Relaxed structures: Mg2Cd3SSe4

In Mg2Cd3SSe4, every Mg atom was replaced by Be or Zn. Each began in the structure of Mg2Cd3SSe4, and the atoms and the lattice relaxed within its symmetry.

Mg2Cd3SSe4 (Imm2), relaxed in vdW-DF2 (VASP):
{"group": "Imm2", "cell": {"a": 4.372, "b": 21.838, "c": 6.186}, "sites": [["Cd", "2b", 0, 0.5, 0.9852], ["Cd", "4d", 0, 0.1001, 0.006], ["Mg", "4d", 0, 0.2977, 0.0013], ["S", "2a", 0, 0, 0.2433], ["Se", "4d", 0, 0.2036, 0.2651], ["Se", "4d", 0, 0.3969, 0.2384]]}

Be2Cd3SSe4 (Imm2), relaxed in r2SCAN (our DFT code):
{"group": "Imm2", "cell": {"a": 3.969, "b": 20.467, "c": 5.648}, "sites": [["Be", "4d", 0, 0.2927, 0.9828], ["Cd", "2b", 0, 0.5, 0.0196], ["Cd", "4d", 0, 0.1114, 0.9888], ["S", "2a", 0, 0, 0.7936], ["Se", "4d", 0, 0.2137, 0.7037], ["Se", "4d", 0, 0.3875, 0.7932]]}

Be2Cd3SSe4 (Imm2), relaxed in vdW-DF2 (VASP):
{"group": "Imm2", "cell": {"a": 4.098, "b": 21.115, "c": 5.811}, "sites": [["Be", "4d", 0, 0.292, 0.9788], ["Cd", "2b", 0, 0.5, 0.0223], ["Cd", "4d", 0, 0.1119, 0.9899], ["S", "2a", 0, 0, 0.7954], ["Se", "4d", 0, 0.2146, 0.7012], ["Se", "4d", 0, 0.3863, 0.7962]]}

Zn2Cd3SSe4 (Imm2), relaxed in r2SCAN (our DFT code):
{"group": "Imm2", "cell": {"a": 4.151, "b": 20.915, "c": 5.892}, "sites": [["Cd", "2b", 0, 0.5, 0.0185], ["Cd", "4d", 0, 0.1034, 0.9938], ["S", "2a", 0, 0, 0.7671], ["Se", "4d", 0, 0.2056, 0.7259], ["Se", "4d", 0, 0.3949, 0.7696], ["Zn", "4d", 0, 0.296, 0.9929]]}

Zn2Cd3SSe4 (Imm2), relaxed in vdW-DF2 (VASP):
{"group": "Imm2", "cell": {"a": 4.316, "b": 21.695, "c": 6.116}, "sites": [["Cd", "2b", 0, 0.5, 0.0195], ["Cd", "4d", 0, 0.1026, 0.9948], ["S", "2a", 0, 0, 0.7654], ["Se", "4d", 0, 0.2051, 0.727], ["Se", "4d", 0, 0.3952, 0.7687], ["Zn", "4d", 0, 0.296, 0.9921]]}
